Cr2RhB2 (Pnnm)

The starting structure is that of Cr2IrB2 (Pnnm), with Ir replaced by Rh.

Method
VASP relaxed the atoms and the lattice in PBE, with PBE PAW potentials (B, Cr_pv, Rh_pv), a 520 eV cutoff, Gaussian smearing of 0.1 eV and 4×3×9 k-points along the computed cell's own vectors. The spins are collinear and spin–orbit coupling is left out, so no moment has an orbital part. An atom's moment is the part within a sphere round it, so the atoms' moments needn't add up to the cell's.

Computing times, on virtual CPUs of a shared Intel Xeon server
Method | k-points | Work | Runs | Total CPU time
PBE (VASP) | 4×3×9 | 1 cell of 20 atoms, relaxed | 4 | 2.9 h
A total includes any relaxation, mostly from another method's geometry, and further runs for band edges, spin states, other properties or references, whose cells and meshes can differ.

The PBE formation energy is against the pure elements, each relaxed by the same method, and has no fitted corrections. In a test on known compounds, such values lay typically 0.05 eV per atom from measured enthalpies, and over 0.18 in one case of ten. It doesn't show whether the crystal is stable against other compounds.

Structure
The crystal is orthorhombic (Pnnm). Its 20-atom cell in JSON:
{"lattice_angstrom": [[7.1002, 0.0, 0.0], [0.0, 9.2327, 0.0], [0.0, 0.0, 2.9435]], "species": ["B", "B", "B", "B", "B", "B", "B", "B", "Cr", "Cr", "Cr", "Cr", "Cr", "Cr", "Cr", "Cr", "Rh", "Rh", "Rh", "Rh"], "fractional": [[0.1169, 0.4618, 0.5], [0.8831, 0.5382, 0.5], [0.3831, 0.9618, 0.0], [0.6169, 0.0382, 0.0], [0.1222, 0.2688, 0.5], [0.8778, 0.7312, 0.5], [0.3778, 0.7688, 0.0], [0.6222, 0.2312, 0.0], [0.8071, 0.1393, 0.5], [0.1929, 0.8607, 0.5], [0.6929, 0.6393, 0.0], [0.3071, 0.3607, 0.0], [0.567, 0.8611, 0.5], [0.433, 0.1389, 0.5], [0.933, 0.3611, 0.0], [0.067, 0.6389, 0.0], [0.6234, 0.3949, 0.5], [0.3766, 0.6051, 0.5], [0.8766, 0.8949, 0.0], [0.1234, 0.1051, 0.0]]}

Spin moments in μB, in the same order of atoms:
PBE: 0.00 0.00 0.00 0.00 0.00 0.00 0.00 0.00 0.04 0.04 0.04 0.04 −0.02 −0.02 −0.02 −0.02 0.00 0.00 0.00 0.00

Results
Property | Method and value
Net spin moment of the 20-atom cell | PBE gives 0.08 μB
Formation energy | PBE gives −0.365 eV/atom
Volume | PBE gives 9.65 Å³ per atom

In PBE the state given has no atom with a moment of 0.1 μB or more, and no gap or one of under 0.1 eV. Its spins started with sizes of 3 μB on Cr. The crystal was first relaxed from a start with parallel spins, and two other patterns of signs were then tried at that geometry. Both ended with much the same moments as the first. An order that wasn't tried may lie lower. The relaxation kept the symmetry of the atoms and their starting spins. Any distortions of under 0.02 Å were then averaged out.